Relaxed structures: Si2Se

Sheets with different numbers of (010) layers were taken from layered Si2Se, stacked as in the bulk. Each sheet stands free in vacuum, and its atoms and in-plane lattice relaxed.

Si2Se (Cmcm), relaxed in r2SCAN+rVV10 (our DFT code):
{"group": "Cmcm", "cell": {"a": 3.91, "b": 19.436, "c": 3.607}, "sites": [["Se", "4c", 0, 0.3201, 0.75], ["Si", "4c", 0, 0.0371, 0.75], ["Si", "4c", 0, 0.3952, 0.25]]}

Si2Se (Cmcm), relaxed in rVV10 (Quantum ESPRESSO):
{"group": "Cmcm", "cell": {"a": 3.954, "b": 19.331, "c": 3.676}, "sites": [["Se", "4c", 0, 0.3167, 0.75], ["Si", "4c", 0, 0.0374, 0.75], ["Si", "4c", 0, 0.3937, 0.25]]}

Si2Se (Cmcm), relaxed in LDA (our DFT code):
{"group": "Cmcm", "cell": {"a": 3.889, "b": 18.704, "c": 3.59}, "sites": [["Se", "4c", 0, 0.3141, 0.25], ["Si", "4c", 0, 0.0383, 0.25], ["Si", "4c", 0, 0.3922, 0.75]]}

A sheet of Si2Se (Cmcm), 1 layer, relaxed in r2SCAN+rVV10 (our DFT code):
6
Lattice="3.9085 0 0 0 3.5956 0 0 0 20.0686" pbc="T T F"
Se 1.954 2.697 6.535
Si 1.954 0.899 7.994
Si 0 0.899 9.311
Si 0 2.697 10.758
Si 1.954 2.697 12.075
Se 1.954 0.899 13.533

A sheet of Si2Se (Cmcm), 1 layer, relaxed in rVV10 (Quantum ESPRESSO):
6
Lattice="3.9459 0 0 0 3.6524 0 0 0 20.0686" pbc="T T F"
Se 1.973 2.739 6.482
Si 1.973 0.913 7.971
Si 0 0.913 9.307
Si 0 2.739 10.761
Si 1.973 2.739 12.097
Se 1.973 0.913 13.587

A sheet of Si2Se (Cmcm), 1 layer, relaxed in LDA (our DFT code):
6
Lattice="3.883 0 0 0 3.568 0 0 0 20.0686" pbc="T T F"
Se 1.941 2.676 6.558
Si 1.941 0.892 8.014
Si 0 0.892 9.315
Si 0 2.676 10.753
Si 1.941 2.676 12.055
Se 1.941 0.892 13.511

A sheet of Si2Se (Cmcm), 2 layers, relaxed in r2SCAN+rVV10 (our DFT code):
12
Lattice="3.9086 0 0 0 3.6017 0 0 0 29.7209" pbc="T T F"
Se 1.954 2.701 6.5
Si 1.954 0.9 7.957
Si 0 0.9 9.274
Si 0 2.701 10.719
Si 1.954 2.701 12.036
Se 1.954 0.9 13.496
Se 0 2.701 16.225
Si 0 0.9 17.685
Si 1.954 0.9 19.002
Si 1.954 2.701 20.447
Si 0 2.701 21.764
Se 0 0.9 23.221

A sheet of Si2Se (Cmcm), 2 layers, relaxed in rVV10 (Quantum ESPRESSO):
12
Lattice="3.9483 0 0 0 3.6623 0 0 0 29.7209" pbc="T T F"
Se 1.974 2.747 6.461
Si 1.974 0.916 7.947
Si 0 0.916 9.283
Si 0 2.747 10.734
Si 1.974 2.747 12.069
Se 1.974 0.916 13.561
Se 0 2.747 16.16
Si 0 0.916 17.652
Si 1.974 0.916 18.987
Si 1.974 2.747 20.438
Si 0 2.747 21.774
Se 0 0.916 23.26

A sheet of Si2Se (Cmcm), 2 layers, relaxed in LDA (our DFT code):
12
Lattice="3.8863 0 0 0 3.5784 0 0 0 29.7209" pbc="T T F"
Se 1.943 2.684 6.708
Si 1.943 0.895 8.161
Si 0 0.895 9.461
Si 0 2.684 10.896
Si 1.943 2.684 12.198
Se 1.943 0.895 13.663
Se 0 2.684 16.058
Si 0 0.895 17.523
Si 1.943 0.895 18.825
Si 1.943 2.684 20.26
Si 0 2.684 21.56
Se 0 0.895 23.013

A sheet of Si2Se (Cmcm), 3 layers, relaxed in r2SCAN+rVV10 (our DFT code):
18
Lattice="3.9095 0 0 0 3.6047 0 0 0 39.3733" pbc="T T F"
Se 1.955 2.703 6.483
Si 1.955 0.901 7.938
Si 0 0.901 9.255
Si 0 2.703 10.699
Si 1.955 2.703 12.016
Se 1.955 0.901 13.475
Se 0 2.703 16.19
Si 0 0.901 17.649
Si 1.955 0.901 18.965
Si 1.955 2.703 20.408
Si 0 2.703 21.724
Se 0 0.901 23.184
Se 1.955 2.703 25.898
Si 1.955 0.901 27.358
Si 0 0.901 28.674
Si 0 2.703 30.118
Si 1.955 2.703 31.435
Se 1.955 0.901 32.891

A sheet of Si2Se (Cmcm), 3 layers, relaxed in rVV10 (Quantum ESPRESSO):
18
Lattice="3.9508 0 0 0 3.6671 0 0 0 39.3733" pbc="T T F"
Se 1.975 2.75 6.468
Si 1.975 0.917 7.953
Si 0 0.917 9.287
Si 0 2.75 10.735
Si 1.975 2.75 12.069
Se 1.975 0.917 13.56
Se 0 2.75 16.141
Si 0 0.917 17.631
Si 1.975 0.917 18.963
Si 1.975 2.75 20.41
Si 0 2.75 21.742
Se 0 0.917 23.233
Se 1.975 2.75 25.813
Si 1.975 0.917 27.305
Si 0 0.917 28.638
Si 0 2.75 30.087
Si 1.975 2.75 31.42
Se 1.975 0.917 32.906

A sheet of Si2Se (Cmcm), 3 layers, relaxed in LDA (our DFT code):
18
Lattice="3.8872 0 0 0 3.5819 0 0 0 39.3733" pbc="T T F"
Se 1.944 2.686 6.859
Si 1.944 0.895 8.311
Si 0 0.895 9.611
Si 0 2.686 11.045
Si 1.944 2.686 12.345
Se 1.944 0.895 13.81
Se 0 2.686 16.205
Si 0 0.895 17.667
Si 1.944 0.895 18.97
Si 1.944 2.686 20.403
Si 0 2.686 21.706
Se 0 0.895 23.168
Se 1.944 2.686 25.564
Si 1.944 0.895 27.028
Si 0 0.895 28.328
Si 0 2.686 29.763
Si 1.944 2.686 31.062
Se 1.944 0.895 32.514
